Computed properties of ZrSn2Te6 (C2/m)

This crystal was modelled from ZrSn2S6 (C2/m; itself made from SnS2 by substitution) by replacing S by Te.

The geometry is from rVV10 (420 eV cutoff) under symmetry constraints. Values from the hybrid HSE06+D3(BJ) and r2SCAN+D3(BJ) follow a separate relaxation.

Computing times, on virtual CPUs of a shared AMD EPYC server
Method | k-points | One run
rVV10 | 9×9×4 | 84 s on 2 CPUs
r2SCAN+D3(BJ) | 9×9×4 | 68 s on 2 CPUs
HISS | 5×5×2 | 1.9 min on 2 CPUs
HSE06+D3(BJ) | 9×9×4 | 59 s on 16 CPUs
One run is the wall time to compute the 9-atom cell from scratch, at fixed geometry with those k-points, plus any analysis of its bands, orbitals and charges, which differs between methods.

HSE06+D3(BJ): In tests on layered crystals, this functional made a layer's own lattice about 1% too small, and put the layers about 3% too close. HSE06+D3(BJ) tends to make a metal's bands too wide and its moments too large, so a GGA is often nearer to measurement. The density of states is a broadened average over interpolated bands, and can be 20% or more from the value at the Fermi level itself. The geometry comes from the rVV10 functional, which tends to make lattice constants too large, by up to about 3%.

Formation energy (eV/atom): rVV10 gives −0.317, HSE06+D3(BJ) gives −0.404, r2SCAN+D3(BJ) gives −0.414
Volume per atom (Å³): rVV10 gives 32.83, HSE06+D3(BJ) gives 29.41, r2SCAN+D3(BJ) gives 32.32
Bulk modulus (GPa): r2SCAN+D3(BJ) gives 26
Density of states at E_F (states/eV per atom): rVV10 gives 0.65, HSE06+D3(BJ) gives 0.39, r2SCAN+D3(BJ) gives 0.44
Shear modulus (GPa): r2SCAN+D3(BJ) gives 12
Highest phonon at Γ (cm⁻¹): rVV10 gives 186, r2SCAN+D3(BJ) gives 197

It has no band gap in rVV10, and the states at the Fermi level are mainly Te p. It has none in HSE06+D3(BJ) either.

At 0 K, rVV10 finds no imaginary vibration at the zone centre.

The crystal is monoclinic (C2/m). Its primitive cell in POSCAR format:
ZrSn2Te6
1.0
0 -4.1647 0
-7.1257 2.0824 -0.4991
2.1194 0 -9.8089
Te Zr Sn
6 1 2
Direct
0.3559 0.7118 0.9764
0.3188 0.6375 0.3439
0.0011 0.0023 0.3009
0.9989 0.9977 0.6991
0.6812 0.3625 0.6561
0.6441 0.2882 0.0236
0 0 0
0.6615 0.3229 0.346
0.3385 0.6771 0.654